Trigonal Sc4Ga3N7 from first principles

This crystal was built from Sc4In3N7 (R3m; itself made from ScN by substitution) by replacing In by Ga.

How was it computed?
The DFT code relaxed the cell in r2SCAN, with the DFT code's soft PAW datasets, plane waves to 500 eV, Gaussian smearing of 0.02 eV. A copy was also relaxed with the hybrid HSE06 and PBEsol.

Computing times, on virtual CPUs of a shared AMD EPYC server
Method | k-points | One run
r2SCAN | 9×9×9 | 2.6 min on 1 CPU
PBEsol | 9×9×9 | 76 s on 1 CPU
r2SCAN+rVV10 | 9×9×9 | 1.9 min on 1 CPU
HSE12s | 5×5×5 | 84 s on 2 CPUs
HSE06 | 5×5×5 | 76 s on 2 CPUs
One run is the wall time to compute the 14-atom cell from scratch, at fixed geometry with those k-points, plus any analysis of its bands, orbitals and charges, which differs between methods. Semilocal runs correct the energies, forces and stresses of HSE12s and HSE06 for a coarse k-mesh, and a single run's time leaves them out.

A machine-learned potential finds that this structure, once disturbed, distorts and gains at least 14 meV per atom. The HSE06 k-mesh is coarse, which can put its gap about 0.05 eV off.

What does the calculation predict?
Method | Band gap (eV) | Formation energy (eV/atom) | Volume per atom (Å³) | Bulk modulus (GPa)
r2SCAN | 1.03 | −1.302 | 10.52 | n/a
HSE06 | 1.70 | −1.204 | 10.45 | n/a
PBEsol | 0.58 | −1.226 | 10.40 | 217

In r2SCAN the gap is indirect; the valence edge is mainly N p; the conduction edge is mainly Sc d.

What is known of its stability?
At 0 K, PBEsol finds no imaginary vibration at the zone centre, though the machine-learned potential PET-OMat-S finds it unstable, with imaginary vibration at the zone centre (down to 110i cm⁻¹).

Where are the atoms?
data_Sc4Ga3N7
_symmetry_space_group_name_H-M 'R3m'
_symmetry_Int_Tables_number 160
_cell_length_a 3.115
_cell_length_b 3.115
_cell_length_c 52.59
_cell_angle_alpha 90
_cell_angle_beta 90
_cell_angle_gamma 120
loop_
_atom_site_label
_atom_site_fract_x
_atom_site_fract_y
_atom_site_fract_z
N1 0 0 0.6416
N2 0 0 0.9255
N3 0 0 0.2135
N4 0 0 0.5014
N5 0 0 0.7858
N6 0 0 0.0741
N7 0 0 0.3581
Sc1 0 0 0.9998
Sc2 0 0 0.2833
Sc3 0 0 0.1436
Sc4 0 0 0.7164
Ga1 0 0 0.5698
Ga2 0 0 0.8572
Ga3 0 0 0.4299